Relaxed structures: HfMg

Films of HfMg with (11-20) faces were cut to different thicknesses. Each has the bulk's composition, and bare surfaces. The in-plane lattice was held at the bulk's, and all atoms relaxed.

The (11-20) surface of HfMg (P-6m2), 4.6 Å film, relaxed in PBE (VASP):
6
Lattice="5.4657 0 0 0 5.2691 0 0 0 16.0493" pbc="T T F"
Mg 0 2.744 6.408
Hf 2.733 0.772 6.634
Mg 0 0.122 8.025
Hf 2.733 3.383 8.025
Hf 2.733 0.772 9.415
Mg 0 2.744 9.642

The (11-20) surface of HfMg (P-6m2), 6.1 Å film, relaxed in PBE (VASP):
8
Lattice="5.4657 0 0 0 5.2691 0 0 0 17.5739" pbc="T T F"
Mg 0 2.704 6.438
Hf 2.733 0.803 6.597
Mg 0 0.059 7.956
Hf 2.733 3.459 8.143
Hf 2.733 0.825 9.431
Mg 0 2.693 9.618
Hf 2.733 3.438 10.977
Mg 0 0.07 11.135

The (11-20) surface of HfMg (P-6m2), 7.6 Å film, relaxed in PBE (VASP):
10
Lattice="5.4657 0 0 0 5.2691 0 0 0 19.0985" pbc="T T F"
Mg 0 2.695 6.432
Hf 2.733 0.853 6.715
Mg 0 0.019 7.976
Hf 2.733 3.477 8.063
Hf 2.733 0.875 9.549
Mg 0 2.601 9.549
Hf 2.733 3.477 11.036
Mg 0 0.019 11.123
Hf 2.733 0.853 12.383
Mg 0 2.695 12.666

The (11-20) surface of HfMg (P-6m2), 9.1 Å film, relaxed in PBE (VASP):
12
Lattice="5.4657 0 0 0 5.2691 0 0 0 20.6232" pbc="T T F"
Mg 0 2.708 6.408
Hf 2.733 0.861 6.677
Mg 0 0.043 7.945
Hf 2.733 3.478 8.119
Hf 2.733 0.853 9.515
Mg 0 2.595 9.547
Hf 2.733 3.488 11.109
Mg 0 5.23 11.076
Hf 2.733 0.844 12.504
Mg 0 2.678 12.678
Hf 2.733 3.495 13.946
Mg 0 0.073 14.215
